Hexagonal SrZrZn6Ge3 from first principles

This crystal was derived from SrHfZn6Ge3 (P-6; itself made from Gd2Zn6Ge3 by substitution) by replacing Hf by Zr.

Method
The geometry is from PBEsol (VASP, 500 eV cutoff) under symmetry constraints. Values from the machine-learned potential PET-MAD-S 1.6 follow a separate relaxation.

Computing times, on virtual CPUs of a shared server
Method | k-points | One run
PBEsol (VASP) | 5×5×8 | 3.2 min on 2 CPUs
PET-MAD-S 1.6 | n/a | under 1 s on 1 CPU
One run is the wall time to compute the 11-atom cell from scratch, at fixed geometry with those k-points, plus any analysis of its bands, orbitals and charges, which differs between methods.

The density of states is a broadened average over interpolated bands, and can be 20% or more from the value at the Fermi level itself.

Structure
data_SrZrZn6Ge3
_symmetry_space_group_name_H-M 'P-6'
_symmetry_Int_Tables_number 174
_cell_length_a 7.478
_cell_length_b 7.478
_cell_length_c 3.99
_cell_angle_alpha 90
_cell_angle_beta 90
_cell_angle_gamma 120
loop_
_atom_site_label
_atom_site_fract_x
_atom_site_fract_y
_atom_site_fract_z
Zn1 0.2935 0.263 0.5
Zn2 0.0472 0.2125 0
Ge1 0.0331 0.4095 0.5
Sr1 0.6667 0.3333 0
Zr1 0.3333 0.6667 0

Stability
At 0 K, PET-MAD-S 1.6 finds no imaginary vibration in a supercell of 22 atoms.

Properties
Method | Formation energy (eV/atom) | Volume per atom (Å³) | Bulk modulus (GPa) | Density of states within 0.4 eV of E_F (states/eV per atom)
PBEsol | −0.286 | 17.57 | n/a | 0.26
PET-MAD-S 1.6 | −0.330 | 17.91 | 81 | n/a

It has no band gap in PBEsol.